Relaxed structures: Sr2ZnO2I2

In a sheet of Sr2ZnO2I2, one O atom in 8 was replaced by N, S or Cl. All runs used one cell of 28 atoms, in which the atoms and the in-plane lattice relaxed.

A sheet of Sr2ZnO2I2, relaxed in r2SCAN:
28
Lattice="8.2514 0 0 0 8.2514 0 0 0 19.6328" pbc="T T F"
I 0 0 6.514
I 4.126 0 6.514
I 0 4.126 6.514
I 4.126 4.126 6.514
Sr 2.063 2.063 8.207
Sr 6.189 2.063 8.207
Sr 2.063 6.189 8.207
Sr 6.189 6.189 8.207
Zn 0 0 9.816
O 2.063 0 9.816
Zn 4.126 0 9.816
O 6.189 0 9.816
O 0 2.063 9.816
O 4.126 2.063 9.816
Zn 0 4.126 9.816
O 2.063 4.126 9.816
Zn 4.126 4.126 9.816
O 6.189 4.126 9.816
O 0 6.189 9.816
O 4.126 6.189 9.816
Sr 2.063 2.063 11.425
Sr 6.189 2.063 11.425
Sr 2.063 6.189 11.425
Sr 6.189 6.189 11.425
I 0 0 13.119
I 4.126 0 13.119
I 0 4.126 13.119
I 4.126 4.126 13.119

A sheet of Sr2ZnO2I2, relaxed in PBEsol:
28
Lattice="8.1864 0 0 0 8.1864 0 0 0 19.6328" pbc="T T F"
I 0 0 6.558
I 4.093 0 6.558
I 0 4.093 6.558
I 4.093 4.093 6.558
Sr 2.047 2.047 8.221
Sr 6.14 2.047 8.221
Sr 2.047 6.14 8.221
Sr 6.14 6.14 8.221
Zn 0 0 9.816
O 2.047 0 9.816
Zn 4.093 0 9.816
O 6.14 0 9.816
O 0 2.047 9.816
O 4.093 2.047 9.816
Zn 0 4.093 9.816
O 2.047 4.093 9.816
Zn 4.093 4.093 9.816
O 6.14 4.093 9.816
O 0 6.14 9.816
O 4.093 6.14 9.816
Sr 2.047 2.047 11.412
Sr 6.14 2.047 11.412
Sr 2.047 6.14 11.412
Sr 6.14 6.14 11.412
I 0 0 13.075
I 4.093 0 13.075
I 0 4.093 13.075
I 4.093 4.093 13.075

A sheet of Sr2ZnO2I2, relaxed in r2SCAN+D4:
28
Lattice="8.2307 0 0 0 8.2307 0 0 0 19.6328" pbc="T T F"
I 0 0 6.521
I 4.115 0 6.521
I 0 4.115 6.521
I 4.115 4.115 6.521
Sr 2.058 2.058 8.21
Sr 6.173 2.058 8.21
Sr 2.058 6.173 8.21
Sr 6.173 6.173 8.21
Zn 0 0 9.816
O 2.058 0 9.816
Zn 4.115 0 9.816
O 6.173 0 9.816
O 0 2.058 9.816
O 4.115 2.058 9.816
Zn 0 4.115 9.816
O 2.058 4.115 9.816
Zn 4.115 4.115 9.816
O 6.173 4.115 9.816
O 0 6.173 9.816
O 4.115 6.173 9.816
Sr 2.058 2.058 11.423
Sr 6.173 2.058 11.423
Sr 2.058 6.173 11.423
Sr 6.173 6.173 11.423
I 0 0 13.111
I 4.115 0 13.111
I 0 4.115 13.111
I 4.115 4.115 13.111

A sheet of Sr2ZnO2I2, relaxed in HSE06:
28
Lattice="8.2516 0 0 0 8.2516 0 0 0 19.6328" pbc="T T F"
I 0 0 6.516
I 4.126 0 6.516
I 0 4.126 6.516
I 4.126 4.126 6.516
Sr 2.063 2.063 8.211
Sr 6.189 2.063 8.211
Sr 2.063 6.189 8.211
Sr 6.189 6.189 8.211
Zn 0 0 9.816
O 2.063 0 9.816
Zn 4.126 0 9.816
O 6.189 0 9.816
O 0 2.063 9.816
O 4.126 2.063 9.816
Zn 0 4.126 9.816
O 2.063 4.126 9.816
Zn 4.126 4.126 9.816
O 6.189 4.126 9.816
O 0 6.189 9.816
O 4.126 6.189 9.816
Sr 2.063 2.063 11.421
Sr 6.189 2.063 11.421
Sr 2.063 6.189 11.421
Sr 6.189 6.189 11.421
I 0 0 13.117
I 4.126 0 13.117
I 0 4.126 13.117
I 4.126 4.126 13.117

N substituting for O in a sheet of Sr2ZnO2I2, 1 in 8, spin-polarized, relaxed in PBEsol:
28
Lattice="8.1059 0 0 0 8.2093 0 0 0 19.6328" pbc="T T F"
I 4.068 0 6.507
I 8.091 0 6.507
I 4.062 4.105 6.541
I 8.097 4.105 6.541
Sr 2.026 2.046 8.189
Sr 6.079 2.041 8.204
Sr 2.026 6.164 8.189
Sr 6.079 6.168 8.204
Zn 0.052 0 9.816
N 2.026 0 9.816
Zn 4.001 0 9.816
O 6.079 0 9.816
O 4.074 2.088 9.816
O 8.085 2.088 9.816
Zn 0 4.105 9.816
O 2.026 4.105 9.816
Zn 4.053 4.105 9.816
O 6.079 4.105 9.816
O 4.074 6.122 9.816
O 8.085 6.122 9.816
Sr 2.026 2.046 11.443
Sr 6.079 2.041 11.429
Sr 2.026 6.164 11.443
Sr 6.079 6.168 11.429
I 4.068 0 13.126
I 8.091 0 13.126
I 4.062 4.105 13.091
I 8.097 4.105 13.091

N substituting for O in a sheet of Sr2ZnO2I2, 1 in 8, spin-polarized, relaxed in r2SCAN+D4:
28
Lattice="8.1809 0 0 0 8.3459 0 0 0 19.6328" pbc="T T F"
I 4.099 4.173 6.494
I 8.172 4.173 6.494
I 0.011 0 6.567
I 4.08 0 6.567
Sr 2.045 2.139 8.21
Sr 6.136 2.098 8.212
Sr 2.045 6.207 8.21
Sr 6.136 6.248 8.212
Zn 0.019 0 9.816
N 2.045 0 9.816
Zn 4.072 0 9.816
O 6.136 0 9.816
O 4.119 2.142 9.816
O 8.153 2.142 9.816
O 2.045 4.173 9.816
Zn 4.109 4.173 9.816
O 6.136 4.173 9.816
Zn 8.162 4.173 9.816
O 4.119 6.204 9.816
O 8.153 6.204 9.816
Sr 2.045 2.139 11.423
Sr 6.136 2.098 11.421
Sr 2.045 6.207 11.423
Sr 6.136 6.248 11.421
I 0.011 0 13.066
I 4.08 0 13.066
I 4.099 4.173 13.139
I 8.172 4.173 13.139

S substituting for O in a sheet of Sr2ZnO2I2, 1 in 8, relaxed in r2SCAN:
28
Lattice="8.4021 0 0 0 8.4519 0 0 0 19.6328" pbc="T T F"
I 4.233 4.226 6.433
I 8.37 4.226 6.433
I 4.222 0 6.584
I 8.381 0 6.584
Sr 2.101 2.279 8.127
Sr 2.101 6.173 8.127
Sr 6.302 2.173 8.199
Sr 6.302 6.278 8.199
S 2.101 0 9.816
Zn 4.37 0 9.816
O 6.302 0 9.816
Zn 8.233 0 9.816
O 4.272 2.207 9.816
O 8.331 2.207 9.816
O 2.101 4.226 9.816
Zn 4.247 4.226 9.816
O 6.302 4.226 9.816
Zn 8.356 4.226 9.816
O 4.272 6.245 9.816
O 8.331 6.245 9.816
Sr 6.302 2.173 11.434
Sr 6.302 6.278 11.434
Sr 2.101 2.279 11.506
Sr 2.101 6.173 11.506
I 4.222 0 13.048
I 8.381 0 13.048
I 4.233 4.226 13.2
I 8.37 4.226 13.2

S substituting for O in a sheet of Sr2ZnO2I2, 1 in 8, relaxed in PBEsol:
28
Lattice="8.3358 0 0 0 8.377 0 0 0 19.6328" pbc="T T F"
I 4.203 4.189 6.481
I 8.3 4.189 6.481
I 4.187 0 6.632
I 8.317 0 6.632
Sr 2.084 2.256 8.143
Sr 2.084 6.121 8.143
Sr 6.252 2.152 8.214
Sr 6.252 6.225 8.214
S 2.084 0 9.816
Zn 4.331 0 9.816
O 6.252 0 9.816
Zn 8.173 0 9.816
O 4.233 2.18 9.816
O 8.27 2.18 9.816
O 2.084 4.189 9.816
Zn 4.208 4.189 9.816
O 6.252 4.189 9.816
Zn 8.296 4.189 9.816
O 4.233 6.197 9.816
O 8.27 6.197 9.816
Sr 6.252 2.152 11.419
Sr 6.252 6.225 11.419
Sr 2.084 2.256 11.49
Sr 2.084 6.121 11.49
I 4.187 0 13.001
I 8.317 0 13.001
I 4.203 4.189 13.152
I 8.3 4.189 13.152

S substituting for O in a sheet of Sr2ZnO2I2, 1 in 8, relaxed in r2SCAN+D4:
28
Lattice="8.3821 0 0 0 8.4265 0 0 0 19.6328" pbc="T T F"
I 4.224 4.213 6.442
I 8.349 4.213 6.442
I 4.212 0 6.591
I 8.362 0 6.591
Sr 2.096 2.271 8.129
Sr 2.096 6.155 8.129
Sr 6.287 2.166 8.201
Sr 6.287 6.261 8.201
S 2.096 0 9.816
Zn 4.359 0 9.816
O 6.287 0 9.816
Zn 8.214 0 9.816
O 4.261 2.198 9.816
O 8.312 2.198 9.816
O 2.096 4.213 9.816
Zn 4.235 4.213 9.816
O 6.287 4.213 9.816
Zn 8.338 4.213 9.816
O 4.261 6.229 9.816
O 8.312 6.229 9.816
Sr 6.287 2.166 11.431
Sr 6.287 6.261 11.431
Sr 2.096 2.271 11.504
Sr 2.096 6.155 11.504
I 4.212 0 13.042
I 8.362 0 13.042
I 4.224 4.213 13.191
I 8.349 4.213 13.191

S substituting for O in a sheet of Sr2ZnO2I2, 1 in 8, relaxed in HSE06:
28
Lattice="8.4152 0 0 0 8.4473 0 0 0 19.6328" pbc="T T F"
I 4.238 4.224 6.439
I 8.385 4.224 6.439
I 4.23 0 6.585
I 8.393 0 6.585
Sr 2.104 2.277 8.131
Sr 2.104 6.171 8.131
Sr 6.311 2.173 8.204
Sr 6.311 6.274 8.204
S 2.104 0 9.816
Zn 4.381 0 9.816
O 6.311 0 9.816
Zn 8.242 0 9.816
O 4.283 2.202 9.816
O 8.34 2.202 9.816
O 2.104 4.224 9.816
Zn 4.255 4.224 9.816
O 6.311 4.224 9.816
Zn 8.368 4.224 9.816
O 4.283 6.245 9.816
O 8.34 6.245 9.816
Sr 6.311 2.173 11.429
Sr 6.311 6.274 11.429
Sr 2.104 2.277 11.501
Sr 2.104 6.171 11.501
I 4.23 0 13.048
I 8.393 0 13.048
I 4.238 4.224 13.193
I 8.385 4.224 13.193

Cl substituting for O in a sheet of Sr2ZnO2I2, 1 in 8, relaxed in r2SCAN:
28
Lattice="8.4855 0 0 0 8.4192 0 0 0 19.6328" pbc="T T F"
I 4.273 4.21 6.389
I 8.455 4.21 6.389
I 0.022 0 6.568
I 4.221 0 6.568
Sr 2.121 2.309 8.119
Sr 2.121 6.11 8.119
Sr 6.364 2.157 8.197
Sr 6.364 6.262 8.197
Cl 2.121 0 9.816
Zn 4.467 0 9.816
O 6.364 0 9.816
Zn 8.261 0 9.816
O 4.258 2.142 9.816
O 8.47 2.142 9.816
O 2.121 4.21 9.816
Zn 4.29 4.21 9.816
O 6.364 4.21 9.816
Zn 8.438 4.21 9.816
O 4.258 6.277 9.816
O 8.47 6.277 9.816
Sr 6.364 2.157 11.436
Sr 6.364 6.262 11.436
Sr 2.121 2.309 11.514
Sr 2.121 6.11 11.514
I 0.022 0 13.065
I 4.221 0 13.065
I 4.273 4.21 13.244
I 8.455 4.21 13.244

Cl substituting for O in a sheet of Sr2ZnO2I2, 1 in 8, relaxed in PBEsol:
28
Lattice="8.415 0 0 0 8.3448 0 0 0 19.6328" pbc="T T F"
I 4.241 4.172 6.434
I 8.381 4.172 6.434
I 0.026 0 6.613
I 4.182 0 6.613
Sr 2.104 2.288 8.135
Sr 2.104 6.057 8.135
Sr 6.311 2.136 8.212
Sr 6.311 6.209 8.212
Cl 2.104 0 9.816
Zn 4.422 0 9.816
O 6.311 0 9.816
Zn 8.201 0 9.816
O 4.215 2.117 9.816
O 8.408 2.117 9.816
O 2.104 4.172 9.816
Zn 4.25 4.172 9.816
O 6.311 4.172 9.816
Zn 8.373 4.172 9.816
O 4.215 6.228 9.816
O 8.408 6.228 9.816
Sr 6.311 2.136 11.421
Sr 6.311 6.209 11.421
Sr 2.104 2.288 11.498
Sr 2.104 6.057 11.498
I 0.026 0 13.019
I 4.182 0 13.019
I 4.241 4.172 13.198
I 8.381 4.172 13.198

Cl substituting for O in a sheet of Sr2ZnO2I2, 1 in 8, relaxed in r2SCAN+D4:
28
Lattice="8.4635 0 0 0 8.396 0 0 0 19.6328" pbc="T T F"
I 4.264 4.198 6.397
I 8.432 4.198 6.397
I 0.022 0 6.574
I 4.21 0 6.574
Sr 2.116 2.302 8.121
Sr 2.116 6.094 8.121
Sr 6.348 2.15 8.199
Sr 6.348 6.245 8.199
Cl 2.116 0 9.816
Zn 4.454 0 9.816
O 6.348 0 9.816
Zn 8.241 0 9.816
O 4.245 2.136 9.816
O 8.45 2.136 9.816
O 2.116 4.198 9.816
Zn 4.277 4.198 9.816
O 6.348 4.198 9.816
Zn 8.418 4.198 9.816
O 4.245 6.26 9.816
O 8.45 6.26 9.816
Sr 6.348 2.15 11.433
Sr 6.348 6.245 11.433
Sr 2.116 2.302 11.512
Sr 2.116 6.094 11.512
I 0.022 0 13.059
I 4.21 0 13.059
I 4.264 4.198 13.235
I 8.432 4.198 13.235

Cl substituting for O in a sheet of Sr2ZnO2I2, 1 in 8, relaxed in HSE06:
28
Lattice="8.4989 0 0 0 8.4165 0 0 0 19.6328" pbc="T T F"
I 4.278 4.208 6.39
I 8.471 4.208 6.39
I 0.022 0 6.563
I 4.227 0 6.563
Sr 2.125 2.31 8.121
Sr 2.125 6.106 8.121
Sr 6.374 2.156 8.198
Sr 6.374 6.26 8.198
Cl 2.125 0 9.816
Zn 4.477 0 9.816
O 6.374 0 9.816
Zn 8.271 0 9.816
O 4.267 2.134 9.816
O 8.481 2.134 9.816
O 2.125 4.208 9.816
Zn 4.3 4.208 9.816
O 6.374 4.208 9.816
Zn 8.449 4.208 9.816
O 4.267 6.283 9.816
O 8.481 6.283 9.816
Sr 6.374 2.156 11.435
Sr 6.374 6.26 11.435
Sr 2.125 2.31 11.512
Sr 2.125 6.106 11.512
I 0.022 0 13.07
I 4.227 0 13.07
I 4.278 4.208 13.243
I 8.471 4.208 13.243
